Relaxed structures from a DFT study of β-Ga2O3 (C2/m) with Br on 2.78% of the O sites (1.6×10²¹ cm⁻³); periodic array of neutral dopants, site beside 3 Ga (1 of them tetrahedral), at the undoped r2SCAN lattice

They can include metastable forms, forms that only their symmetry keeps from distorting, and reference structures, such as a clean host or a free molecule. Many lattices were held, and may come from another functional.

A doped cell (1 Br, 24 Ga and 35 O atoms), relaxed in r2SCAN on the undoped crystal's lattice:
60
Lattice="4.7396 4.5596 5.6432 -4.7396 4.5596 -5.6432 -7.5168 4.5596 5.6385" pbc="T T T"
Ga -4.012 4.554 -3.949
O -3.549 4.54 -2.167
Ga -6.829 7.595 -1.657
O -5.824 6.068 -1.395
Ga -3.988 5.946 -0.892
O -8.167 7.597 -0.362
O -2.017 3.035 -0.323
O -2.05 6.054 -0.322
O -4.099 7.595 0.302
O -4.122 4.514 0.404
O -10.224 9.144 0.355
Ga 0.411 3.034 0.946
Ga -8.322 6.077 1.011
Ga -2.179 7.595 1.05
Ga -8.322 9.118 1.011
Ga -2.256 1.498 1.097
Ga -2.254 4.571 1.094
O -0.365 1.453 1.36
O -0.363 4.617 1.357
O -6.412 6.095 1.351
O -0.286 7.595 1.419
O -6.412 9.098 1.35
Ga -5.403 7.597 1.643
Ga -5.481 4.555 1.699
Ga 0.728 6.076 1.694
O -8.744 7.597 2.148
O -2.576 3.036 2.222
O -2.619 6.096 2.213
O -2.62 9.093 2.214
O -8.569 10.605 2.202
Br 1.511 3.036 3.125
O -4.964 4.537 3.446
O -4.892 7.597 3.386
O -4.964 10.655 3.446
O 1.191 6.091 3.477
Ga -8.295 7.596 3.895
Ga -2.092 6.087 3.968
Ga -2.093 9.103 3.969
Ga -8.201 10.605 4.015
O -1.083 4.562 4.247
O -7.216 6.134 4.309
O -1.082 7.595 4.264
O -7.217 9.059 4.306
O -7.239 12.156 4.305
Ga -5.26 6.079 4.535
Ga -5.261 9.114 4.536
Ga 0.815 7.596 4.607
Ga -5.334 12.156 4.634
Ga 0.752 4.686 4.752
O 2.689 4.578 5.323
O -3.408 6.07 5.279
O -3.409 9.123 5.281
O -5.429 7.596 5.866
O 0.616 6.117 6.047
O -5.484 10.609 5.998
Ga -3.574 7.598 6.69
O -1.689 7.597 6.993
Ga -0.743 6.079 7.342
O -3.83 9.15 7.846
Ga -3.461 9.146 9.659
